Magnetic moments of BaPr2CoS5 (I4/mcm)

The starting structure is Materials Project mp-16451.

VASP relaxed the atoms and the lattice in PBE, with PBE PAW potentials (S, Co, Ba_sv_GW, Pr_3), a 520 eV cutoff, Gaussian smearing of 0.05 eV and 4×4×4 k-points along the computed cell's own vectors. The spins are collinear and spin–orbit coupling is left out, so no moment has an orbital part. An atom's moment is the part within a sphere round it, so the atoms' moments needn't add up to the cell's. In a test, such moments on V to Ni lay typically 0.2 to 0.4 μB from measured ordered moments. In a test, a search of spin orders like the one below ended with antiparallel spins for three in four known antiferromagnets, and with parallel ones for seven in eight ferromagnets.

Computing times, on virtual CPUs of a shared server
Method | k-points | Work | Runs | Total CPU time
PBE (VASP) | 4×4×4 | 1 cell of 18 atoms, relaxed | 5 | 2.3 h
A total includes any relaxation, mostly from another method's geometry, and further runs for band edges, spin states, other properties or references, whose cells and meshes can differ.

The 4f electrons of Pr are frozen in the core, as in Pr³⁺, so no computed moment includes theirs. By Hund's rules the free ion has 3.2 μB, from spin and orbit together, and a crystal's field can lower that. The PBE formation energy is against the pure elements, each relaxed by the same method. It includes the fitted corrections of Wang et al. (2021) that the Materials Project uses: −0.503 eV for each S. In a test on known compounds, such values lay typically 0.05 eV per atom from measured enthalpies, and over 0.18 in one case of ten. It doesn't show whether the crystal is stable against other compounds.

Property | Method and value
Net spin moment of the 18-atom cell, without the 4f electrons of Pr | PBE gives 0.00 μB
Formation energy | PBE gives −1.949 eV/atom
Volume | PBE gives 23.51 Å³ per atom

In PBE the state given has antiparallel spins that cancel, and a gap at the computed k-points. Its spins started with sizes of 4 μB on Co. The crystal was first relaxed from a start with parallel spins, and one other pattern of signs was then tried at that geometry. That lay 23 meV per atom of Co below the first state, so it was relaxed in its turn and is the one given. The first had parallel spins, with a net moment of 5.96 μB for this cell. An order that wasn't tried may lie lower. The relaxation kept the symmetry of the atoms and their starting spins. Any distortions of under 0.02 Å were then averaged out.

The crystal is tetragonal (I4/mcm). Its 18-atom cell in JSON:
{"lattice_angstrom": [[-3.9575, 3.9575, 6.7538], [3.9575, -3.9575, 6.7538], [3.9575, 3.9575, -6.7538]], "species": ["S", "S", "S", "S", "S", "S", "S", "S", "S", "S", "Co", "Co", "Ba", "Ba", "Pr", "Pr", "Pr", "Pr"], "fractional": [[0.4909, 0.9909, 0.2088], [0.2179, 0.7179, 0.2088], [0.5091, 0.0091, 0.7912], [0.0091, 0.2179, 0.5], [0.7179, 0.5091, 0.5], [0.9909, 0.7821, 0.5], [0.2821, 0.4909, 0.5], [0.7821, 0.2821, 0.7912], [0.5, 0.5, 0.0], [0.0, 0.0, 0.0], [0.75, 0.25, 0.5], [0.25, 0.75, 0.5], [0.25, 0.25, 0.0], [0.75, 0.75, 0.0], [0.337, 0.163, 0.5], [0.163, 0.663, 0.8261], [0.837, 0.337, 0.1739], [0.663, 0.837, 0.5]]}

Spin moments in μB, without the 4f electrons of Pr, in the same order of atoms:
PBE: 0.07 −0.07 −0.07 0.07 0.07 −0.07 −0.07 0.07 0.00 0.00 2.05 −2.05 0.00 0.00 0.00 0.00 0.00 0.00

The measured lattice constant a is 7.8473 Å (Wakeshima and Hinatsu, 2001), while PBE gives 7.915 Å. The measured lattice constant c is 13.579 Å (Wakeshima and Hinatsu, 2001), while PBE gives 13.508 Å.